Relaxed structures: TaN

One point defect at a time was put into TaN: Ta vacancy (6-fold site); O interstitial. The perfect cell has 36 atoms. Its lattice was held, and the atoms relaxed.

A neutral Ta vacancy (6-fold site) in TaN (P-62m), 36-atom cell, relaxed in PBE (VASP):
{"group": "R3", "cell": {"a": 9.06, "c": 17.546}, "sites": [["N", "9b", 0.0718, 0.209, 0.4979], ["N", "9b", 0.0726, 0.2089, 0.6686], ["N", "9b", 0.0733, 0.2045, 0.3336], ["N", "9b", 0.074, 0.2039, 0.1682], ["N", "9b", 0.0743, 0.2022, 0.9994], ["N", "9b", 0.0743, 0.2028, 0.8323], ["Ta", "3a", 0, 0, 0.0838], ["Ta", "3a", 0, 0, 0.252], ["Ta", "3a", 0, 0, 0.4228], ["Ta", "3a", 0, 0, 0.7438], ["Ta", "3a", 0, 0, 0.9148], ["Ta", "9b", 0.0011, 0.6639, 0.1656], ["Ta", "9b", 0.0017, 0.6647, 0.3343], ["Ta", "9b", 0.0028, 0.3414, 0.2499], ["Ta", "9b", 0.0029, 0.336, 0.75]]}

A neutral O interstitial in TaN (P-62m), 36-atom cell, relaxed in PBE (VASP):
37
Lattice="5.2305 0 5.8487 -2.6153 4.5298 5.8487 -2.6153 -4.5298 5.8487" pbc="T T T"
N -1.021 -1.78 2.928
Ta -0.005 0.009 2.913
N 2.052 -0.006 2.928
N -1.034 1.79 2.912
N -1.075 -1.782 5.799
Ta -0.021 0.037 5.785
N 2.081 0.04 5.799
N -1.037 1.796 5.844
Ta -0.019 -3.071 7.31
Ta -2.614 -1.514 7.308
Ta 2.669 -1.52 7.31
O 0.653 -1.131 7.311
Ta -2.605 1.511 7.314
Ta 2.618 1.507 7.308
Ta -0.006 3.011 7.314
N 1.618 -2.802 8.78
N -1.075 -1.783 8.817
N -3.169 0.001 8.776
Ta -0.02 0.035 8.836
N 2.082 0.04 8.817
N -1.037 1.797 8.789
N 1.584 2.745 8.776
Ta 0.008 -3.014 10.23
Ta -2.623 -1.512 10.238
Ta 2.606 -1.514 10.23
Ta -2.612 1.51 10.238
Ta 2.621 1.516 10.238
Ta -0.002 3.017 10.238
Ta 2.613 -4.526 11.694
N 1.586 -2.746 11.695
N -1.033 -1.785 11.7
N -3.18 -0.005 11.693
Ta 0.012 -0.02 11.702
N 2.063 0.002 11.7
N -1.001 1.734 11.696
N 1.594 2.751 11.693
Ta 0.014 -0.024 14.634
